Relaxed structures: IrO2

One point defect at a time was put into a sheet of IrO2: O vacancy; Ir vacancy. The perfect cell has 36 atoms. Its lattice was held, and the atoms relaxed.

A neutral O vacancy in a sheet of IrO2, 36-atom cell, relaxed in r2SCAN (VASP):
35
Lattice="0 10.8362 0 -9.3844 -5.4181 0 0 0 14.9004" pbc="T T F"
O -4.685 -0.899 6.532
O -4.7 4.519 6.532
O 0 7.216 6.532
O -6.332 -3.617 6.565
O -7.863 -0.966 6.565
O -1.53 -0.835 6.565
O -6.256 1.806 6.599
O -3.052 1.801 6.565
O -1.522 4.452 6.565
O -7.854 4.583 6.565
O -3.128 7.224 6.599
Ir -7.976 -2.799 7.432
Ir -4.732 -2.708 7.427
Ir -6.276 -0.035 7.427
Ir 0 0.18 7.432
Ir -1.408 2.619 7.432
Ir -7.841 2.743 7.427
Ir -4.652 2.71 7.427
Ir -3.109 5.383 7.427
Ir -1.544 8.161 7.427
Ir -3.114 0.008 7.462
Ir -6.271 5.426 7.462
Ir 0 5.401 7.462
O -6.294 -1.828 8.346
O -3.152 -1.82 8.314
O -7.82 0.93 8.314
O -4.716 0.889 8.314
O -6.233 3.599 8.314
O -3.09 3.59 8.346
O -4.669 6.307 8.314
O -1.564 6.348 8.314
O 0 9.074 8.346
O -7.826 -4.512 8.438
O -1.559 0.906 8.438
O 0 3.606 8.438

A neutral O vacancy in a sheet of IrO2, 36-atom cell, relaxed in PBEsol (Quantum ESPRESSO):
35
Lattice="0 10.781 0 -9.3366 -5.3905 0 0 0 14.9004" pbc="T T F"
O -4.657 -0.892 6.548
O -4.679 4.498 6.548
O 0 7.175 6.548
O -6.302 -3.595 6.572
O -7.82 -0.965 6.572
O -1.518 -0.83 6.572
O -6.224 1.797 6.611
O -3.034 1.796 6.572
O -1.516 4.425 6.572
O -7.819 4.56 6.572
O -3.112 7.187 6.611
Ir -7.935 -2.784 7.436
Ir -4.709 -2.696 7.426
Ir -6.245 -0.035 7.426
Ir 0 0.178 7.436
Ir -1.402 2.606 7.436
Ir -7.801 2.731 7.426
Ir -4.627 2.695 7.426
Ir -3.091 5.355 7.426
Ir -1.536 8.121 7.426
Ir -3.094 0.011 7.459
Ir -6.243 5.401 7.459
Ir 0 5.369 7.459
O -6.259 -1.817 8.34
O -3.137 -1.809 8.302
O -7.782 0.926 8.302
O -4.691 0.883 8.302
O -6.2 3.581 8.302
O -3.078 3.574 8.34
O -4.645 6.274 8.302
O -1.554 6.316 8.302
O 0 9.024 8.34
O -7.785 -4.49 8.43
O -1.552 0.901 8.43
O 0 3.589 8.43

A neutral Ir vacancy in a sheet of IrO2, 36-atom cell, relaxed in r2SCAN (VASP):
35
Lattice="0 10.8362 0 -9.3844 -5.4181 0 0 0 14.9004" pbc="T T F"
O -1.861 -1.074 6.412
O 0 2.149 6.412
O -7.523 4.344 6.412
O -6.261 -3.615 6.513
O -3.124 1.803 6.513
O 0 7.229 6.513
O -7.814 -0.915 6.589
O -4.685 -0.891 6.589
O -6.27 1.806 6.589
O -4.699 4.527 6.589
O -1.571 4.503 6.589
O -3.115 7.224 6.589
Ir -7.857 -2.772 7.45
Ir -4.692 -2.709 7.45
Ir -6.256 0 7.45
Ir -3.055 0 7.45
Ir -1.527 2.646 7.45
Ir -4.692 2.709 7.45
Ir -7.857 2.772 7.45
Ir -6.329 5.418 7.45
Ir -3.128 5.418 7.45
Ir 0 5.418 7.45
Ir -1.527 8.19 7.45
O -6.27 -1.806 8.312
O -7.814 0.915 8.312
O -4.685 0.891 8.312
O -3.115 3.612 8.312
O -4.699 6.31 8.312
O -1.571 6.333 8.312
O -3.124 -1.803 8.388
O -6.261 3.615 8.388
O 0 3.607 8.388
O -7.523 -4.344 8.488
O -1.861 1.074 8.488
O 0 8.687 8.488

A neutral Ir vacancy in a sheet of IrO2, 36-atom cell, relaxed in PBEsol (Quantum ESPRESSO):
35
Lattice="0 10.781 0 -9.3366 -5.3905 0 0 0 14.9004" pbc="T T F"
O -1.85 -1.068 6.422
O 0 2.136 6.422
O -7.487 4.323 6.422
O -6.228 -3.596 6.526
O -3.108 1.795 6.526
O 0 7.192 6.526
O -7.775 -0.907 6.595
O -4.663 -0.889 6.595
O -6.235 1.796 6.595
O -4.673 4.502 6.595
O -1.562 4.483 6.595
O -3.102 7.187 6.595
Ir -7.815 -2.755 7.45
Ir -4.668 -2.695 7.45
Ir -6.224 0 7.45
Ir -3.043 0 7.45
Ir -1.521 2.635 7.45
Ir -4.668 2.695 7.45
Ir -7.815 2.755 7.45
Ir -6.294 5.391 7.45
Ir -3.112 5.391 7.45
Ir 0 5.39 7.45
Ir -1.521 8.146 7.45
O -6.235 -1.796 8.305
O -7.775 0.907 8.305
O -4.663 0.889 8.305
O -3.102 3.594 8.305
O -4.673 6.279 8.305
O -1.562 6.298 8.305
O -3.108 -1.795 8.374
O -6.228 3.596 8.374
O 0 3.589 8.374
O -7.487 -4.323 8.478
O -1.85 1.068 8.478
O 0 8.645 8.478
